Relaxed structures: PbSi3C2Ge2

In PbSi3C2Ge2, every Pb atom was replaced by Zr, Nb or Hf. Each began in the structure of PbSi3C2Ge2, and the atoms and the lattice relaxed within its symmetry.

PbSi3C2Ge2 (P3m1), unstable to distortion according to a learned potential, relaxed in LDA (VASP):
{"group": "P3m1", "cell": {"a": 3.077, "c": 30.955}, "sites": [["C", "1a", 0, 0, 0.1183], ["C", "1a", 0, 0, 0.6672], ["C", "1c", "2/3", "1/3", 0.1982], ["C", "1c", "2/3", "1/3", 0.7484], ["Ge", "1a", 0, 0, 0.3761], ["Ge", "1a", 0, 0, 0.8747], ["Ge", "1c", "2/3", "1/3", 0.0214], ["Ge", "1c", "2/3", "1/3", 0.5669], ["Pb", "1a", 0, 0, 0.473], ["Pb", "1c", "2/3", "1/3", 0.2773], ["Si", "1a", 0, 0, 0.1818], ["Si", "1a", 0, 0, 0.7281], ["Si", "1a", 0, 0, 0.9612], ["Si", "1c", "2/3", "1/3", 0.1011], ["Si", "1c", "2/3", "1/3", 0.6466], ["Si", "1c", "2/3", "1/3", 0.8094]]}

PbSi3C2Ge2 (P3m1), unstable to distortion according to a learned potential, relaxed in vdW-DF-cx (SIESTA):
{"group": "P3m1", "cell": {"a": 3.123, "c": 31.479}, "sites": [["C", "1a", 0, 0, 0.1182], ["C", "1a", 0, 0, 0.6678], ["C", "1c", "2/3", "1/3", 0.1979], ["C", "1c", "2/3", "1/3", 0.7486], ["Ge", "1a", 0, 0, 0.3757], ["Ge", "1a", 0, 0, 0.8748], ["Ge", "1c", "2/3", "1/3", 0.0217], ["Ge", "1c", "2/3", "1/3", 0.5676], ["Pb", "1a", 0, 0, 0.4724], ["Pb", "1c", "2/3", "1/3", 0.2763], ["Si", "1a", 0, 0, 0.1814], ["Si", "1a", 0, 0, 0.7284], ["Si", "1a", 0, 0, 0.9618], ["Si", "1c", "2/3", "1/3", 0.1009], ["Si", "1c", "2/3", "1/3", 0.6471], ["Si", "1c", "2/3", "1/3", 0.8094]]}

ZrSi3C2Ge2 (P3m1), unstable to distortion according to a learned potential, relaxed in rev-vdW-DF2 (Quantum ESPRESSO):
{"group": "P3m1", "cell": {"a": 3.103, "c": 29.169}, "sites": [["C", "1a", 0, 0, 0.1324], ["C", "1a", 0, 0, 0.6492], ["C", "1c", "2/3", "1/3", 0.2186], ["C", "1c", "2/3", "1/3", 0.7361], ["Ge", "1a", 0, 0, 0.3768], ["Ge", "1a", 0, 0, 0.8733], ["Ge", "1c", "2/3", "1/3", 0.0286], ["Ge", "1c", "2/3", "1/3", 0.5449], ["Si", "1a", 0, 0, 0.2006], ["Si", "1a", 0, 0, 0.715], ["Si", "1a", 0, 0, 0.9664], ["Si", "1c", "2/3", "1/3", 0.1134], ["Si", "1c", "2/3", "1/3", 0.6278], ["Si", "1c", "2/3", "1/3", 0.8021], ["Zr", "1a", 0, 0, 0.4693], ["Zr", "1c", "2/3", "1/3", 0.2955]]}

ZrSi3C2Ge2 (P3m1), unstable to distortion according to a learned potential, relaxed in LDA (VASP):
{"group": "P3m1", "cell": {"a": 3.065, "c": 28.85}, "sites": [["C", "1a", 0, 0, 0.1325], ["C", "1a", 0, 0, 0.6495], ["C", "1c", "2/3", "1/3", 0.2187], ["C", "1c", "2/3", "1/3", 0.7366], ["Ge", "1a", 0, 0, 0.3766], ["Ge", "1a", 0, 0, 0.8732], ["Ge", "1c", "2/3", "1/3", 0.0284], ["Ge", "1c", "2/3", "1/3", 0.5447], ["Si", "1a", 0, 0, 0.2007], ["Si", "1a", 0, 0, 0.7153], ["Si", "1a", 0, 0, 0.9653], ["Si", "1c", "2/3", "1/3", 0.1135], ["Si", "1c", "2/3", "1/3", 0.628], ["Si", "1c", "2/3", "1/3", 0.8024], ["Zr", "1a", 0, 0, 0.4692], ["Zr", "1c", "2/3", "1/3", 0.2955]]}

ZrSi3C2Ge2 (P3m1), unstable to distortion according to a learned potential, relaxed in vdW-DF-cx (SIESTA):
{"group": "P3m1", "cell": {"a": 3.106, "c": 29.266}, "sites": [["C", "1a", 0, 0, 0.1331], ["C", "1a", 0, 0, 0.6491], ["C", "1c", "2/3", "1/3", 0.2193], ["C", "1c", "2/3", "1/3", 0.736], ["Ge", "1a", 0, 0, 0.3768], ["Ge", "1a", 0, 0, 0.873], ["Ge", "1c", "2/3", "1/3", 0.0289], ["Ge", "1c", "2/3", "1/3", 0.5446], ["Si", "1a", 0, 0, 0.2011], ["Si", "1a", 0, 0, 0.7148], ["Si", "1a", 0, 0, 0.9655], ["Si", "1c", "2/3", "1/3", 0.1139], ["Si", "1c", "2/3", "1/3", 0.6276], ["Si", "1c", "2/3", "1/3", 0.8019], ["Zr", "1a", 0, 0, 0.469], ["Zr", "1c", "2/3", "1/3", 0.2954]]}

NbSi3C2Ge2 (P3m1), unstable to distortion according to a learned potential, relaxed in LDA (VASP):
{"group": "P3m1", "cell": {"a": 3.032, "c": 28.497}, "sites": [["C", "1a", 0, 0, 0.1365], ["C", "1a", 0, 0, 0.6457], ["C", "1c", "2/3", "1/3", 0.2241], ["C", "1c", "2/3", "1/3", 0.7341], ["Ge", "1a", 0, 0, 0.3766], ["Ge", "1a", 0, 0, 0.8722], ["Ge", "1c", "2/3", "1/3", 0.0305], ["Ge", "1c", "2/3", "1/3", 0.5396], ["Nb", "1a", 0, 0, 0.4676], ["Nb", "1c", "2/3", "1/3", 0.2992], ["Si", "1a", 0, 0, 0.2056], ["Si", "1a", 0, 0, 0.7122], ["Si", "1a", 0, 0, 0.9646], ["Si", "1c", "2/3", "1/3", 0.117], ["Si", "1c", "2/3", "1/3", 0.6237], ["Si", "1c", "2/3", "1/3", 0.8007]]}

NbSi3C2Ge2 (P3m1), unstable to distortion according to a learned potential, relaxed in vdW-DF-cx (SIESTA):
{"group": "P3m1", "cell": {"a": 3.067, "c": 28.913}, "sites": [["C", "1a", 0, 0, 0.1375], ["C", "1a", 0, 0, 0.6452], ["C", "1c", "2/3", "1/3", 0.2251], ["C", "1c", "2/3", "1/3", 0.7333], ["Ge", "1a", 0, 0, 0.3768], ["Ge", "1a", 0, 0, 0.8718], ["Ge", "1c", "2/3", "1/3", 0.0313], ["Ge", "1c", "2/3", "1/3", 0.5392], ["Nb", "1a", 0, 0, 0.4675], ["Nb", "1c", "2/3", "1/3", 0.2992], ["Si", "1a", 0, 0, 0.2062], ["Si", "1a", 0, 0, 0.7115], ["Si", "1a", 0, 0, 0.9647], ["Si", "1c", "2/3", "1/3", 0.1176], ["Si", "1c", "2/3", "1/3", 0.6231], ["Si", "1c", "2/3", "1/3", 0.7999]]}

HfSi3C2Ge2 (P3m1), unstable to distortion according to a learned potential, relaxed in LDA (VASP):
{"group": "P3m1", "cell": {"a": 3.06, "c": 28.738}, "sites": [["C", "1a", 0, 0, 0.1336], ["C", "1a", 0, 0, 0.6487], ["C", "1c", "2/3", "1/3", 0.2202], ["C", "1c", "2/3", "1/3", 0.7361], ["Ge", "1a", 0, 0, 0.3762], ["Ge", "1a", 0, 0, 0.8731], ["Ge", "1c", "2/3", "1/3", 0.0289], ["Ge", "1c", "2/3", "1/3", 0.5434], ["Hf", "1a", 0, 0, 0.4683], ["Hf", "1c", "2/3", "1/3", 0.296], ["Si", "1a", 0, 0, 0.2019], ["Si", "1a", 0, 0, 0.7146], ["Si", "1a", 0, 0, 0.9655], ["Si", "1c", "2/3", "1/3", 0.1143], ["Si", "1c", "2/3", "1/3", 0.627], ["Si", "1c", "2/3", "1/3", 0.8022]]}

HfSi3C2Ge2 (P3m1), unstable to distortion according to a learned potential, relaxed in vdW-DF-cx (SIESTA):
{"group": "P3m1", "cell": {"a": 3.102, "c": 29.172}, "sites": [["C", "1a", 0, 0, 0.134], ["C", "1a", 0, 0, 0.6484], ["C", "1c", "2/3", "1/3", 0.2206], ["C", "1c", "2/3", "1/3", 0.7356], ["Ge", "1a", 0, 0, 0.3766], ["Ge", "1a", 0, 0, 0.8729], ["Ge", "1c", "2/3", "1/3", 0.0293], ["Ge", "1c", "2/3", "1/3", 0.5435], ["Hf", "1a", 0, 0, 0.4684], ["Hf", "1c", "2/3", "1/3", 0.2959], ["Si", "1a", 0, 0, 0.2019], ["Si", "1a", 0, 0, 0.7143], ["Si", "1a", 0, 0, 0.9656], ["Si", "1c", "2/3", "1/3", 0.1144], ["Si", "1c", "2/3", "1/3", 0.6268], ["Si", "1c", "2/3", "1/3", 0.8017]]}

NbSi3C2Ge2 (P3m1), held on the lattice of PbSi3C2Ge2, relaxed in rev-vdW-DF2 (Quantum ESPRESSO):
{"group": "P3m1", "cell": {"a": 3.117, "c": 31.442}, "sites": [["C", "1a", 0, 0, 0.1628], ["C", "1a", 0, 0, 0.6259], ["C", "1c", "2/3", "1/3", 0.2426], ["C", "1c", "2/3", "1/3", 0.7065], ["Ge", "1a", 0, 0, 0.3814], ["Ge", "1a", 0, 0, 0.82], ["Ge", "1c", "2/3", "1/3", 0.0664], ["Ge", "1c", "2/3", "1/3", 0.5288], ["Nb", "1a", 0, 0, 0.4645], ["Nb", "1c", "2/3", "1/3", 0.3111], ["Si", "1a", 0, 0, 0.0101], ["Si", "1a", 0, 0, 0.2261], ["Si", "1a", 0, 0, 0.6863], ["Si", "1c", "2/3", "1/3", 0.1451], ["Si", "1c", "2/3", "1/3", 0.6054], ["Si", "1c", "2/3", "1/3", 0.7669]]}

NbSi3C2Ge2 (P3m1), held on the lattice of PbSi3C2Ge2, relaxed in LDA (VASP):
{"group": "P3m1", "cell": {"a": 3.077, "c": 30.953}, "sites": [["C", "1a", 0, 0, 0.1612], ["C", "1a", 0, 0, 0.6273], ["C", "1c", "2/3", "1/3", 0.2414], ["C", "1c", "2/3", "1/3", 0.7084], ["Ge", "1a", 0, 0, 0.381], ["Ge", "1a", 0, 0, 0.8233], ["Ge", "1c", "2/3", "1/3", 0.0642], ["Ge", "1c", "2/3", "1/3", 0.5295], ["Nb", "1a", 0, 0, 0.4645], ["Nb", "1c", "2/3", "1/3", 0.3105], ["Si", "1a", 0, 0, 0.0067], ["Si", "1a", 0, 0, 0.2248], ["Si", "1a", 0, 0, 0.6881], ["Si", "1c", "2/3", "1/3", 0.1436], ["Si", "1c", "2/3", "1/3", 0.6067], ["Si", "1c", "2/3", "1/3", 0.769]]}

NbSi3C2Ge2 (P3m1), held on the lattice of PbSi3C2Ge2, relaxed in vdW-DF-cx (SIESTA):
{"group": "P3m1", "cell": {"a": 3.123, "c": 31.484}, "sites": [["C", "1a", 0, 0, 0.1624], ["C", "1a", 0, 0, 0.6267], ["C", "1c", "2/3", "1/3", 0.2425], ["C", "1c", "2/3", "1/3", 0.7076], ["Ge", "1a", 0, 0, 0.3813], ["Ge", "1a", 0, 0, 0.8222], ["Ge", "1c", "2/3", "1/3", 0.0651], ["Ge", "1c", "2/3", "1/3", 0.5292], ["Nb", "1a", 0, 0, 0.4645], ["Nb", "1c", "2/3", "1/3", 0.3106], ["Si", "1a", 0, 0, 0.006], ["Si", "1a", 0, 0, 0.2257], ["Si", "1a", 0, 0, 0.6874], ["Si", "1c", "2/3", "1/3", 0.1445], ["Si", "1c", "2/3", "1/3", 0.6062], ["Si", "1c", "2/3", "1/3", 0.7681]]}
